Crystal record: CsUHfTe5 (Pmma)

This crystal was built from CsUTiTe5 (Pmma) by replacing Ti by Hf.

The geometry is from PBEsol (VASP, 450 eV cutoff) under symmetry constraints. Single-point runs followed with the hybrid HSE06 (our DFT code).

Computing times, on virtual CPUs of a shared AMD EPYC server
Method | k-points | One run
PBEsol (VASP) | 5×4×3 | not given
r2SCAN (our DFT code) | 5×4×3 | 1.8 min on 6 CPUs
HSE06 (our DFT code) | 5×4×3 | 20 min on 16 CPUs
One run is the wall time to compute the 16-atom cell from scratch, at fixed geometry with those k-points, plus any analysis of its bands, orbitals and charges, which differs between methods.

In compounds of U, Np and Pu the orbital moment opposes the spin and is usually the larger, so a spin moment doesn't compare with a measured moment. Several 5f metals to which DFT gives moments, such as δ-Pu and UAl2, really have no magnetic order. Spin-orbit coupling is strong in a 5f shell, and a method leaves it out unless its name or settings say otherwise. Spin-orbit coupling splits 5f bands by about 1 eV, so the gaps, masses and densities of states of a method without it are rough. PBEsol: Without a Hubbard U, the 5f levels lie too near the Fermi level, and PBEsol's volumes for magnetic 5f compounds are typically 4 to 5% below the measured ones. HSE06: A partly filled 5f shell can settle in one of several states, which need not be the lowest, nor the same in every cell. HSE06 tends to make a metal's bands too wide and its moments too large, so a GGA is often nearer to measurement. The density of states is a broadened average over interpolated bands, and can be 20% or more from the value at the Fermi level itself. Bulk CsUHfTe5 was computed with parallel spins. At its relaxed geometry under PBEsol, one antiparallel start ends about 70 meV per magnetic atom higher, and no other order was tried. The k-mesh alone can make changes of about 3% in the density of states, so its trend here is hardly resolved.

Property | PBEsol | HSE06
Formation energy (eV/atom) | −0.781 | n/a
Spin moment per atom (μB) | 0.23 | 0.24
Volume per atom (Å³) | 32.97 | n/a
Density of states within 0.4 eV of E_F (states/eV per atom) | 0.85 | 0.20

It has no band gap in PBEsol, and the states at the Fermi level are mainly U f. It has none in HSE06 either. The machine-learned potential PET-OMat-S disagrees on the volume per atom, giving 36.62 Å³. r2SCAN in our DFT code disagrees on the formation energy, giving −1.078 eV/atom.

At 0 K, the machine-learned potential PET-OMat-S finds no imaginary vibration in a supercell of 64 atoms.

The crystal is orthorhombic (Pmma). Its primitive cell in extended XYZ format, in Å:
16
Lattice="-6.1878 0 0 0 -8.2843 0 0 0 10.2909" pbc="T T T"
Hf 0 0 0
Hf -3.094 0 0
Te 0 -6.244 5.145
Te -4.641 -2.098 9.072
Te -4.641 -6.186 9.072
Te 0 -2.04 5.145
Te -1.547 0 7.874
Te -4.641 0 2.417
Te -3.094 -6.244 5.145
Te -1.547 -6.186 1.219
Te -1.547 -2.098 1.219
Te -3.094 -2.04 5.145
Cs -4.641 -4.142 2.214
Cs -1.547 -4.142 8.076
U -4.641 0 6.862
U -1.547 0 3.429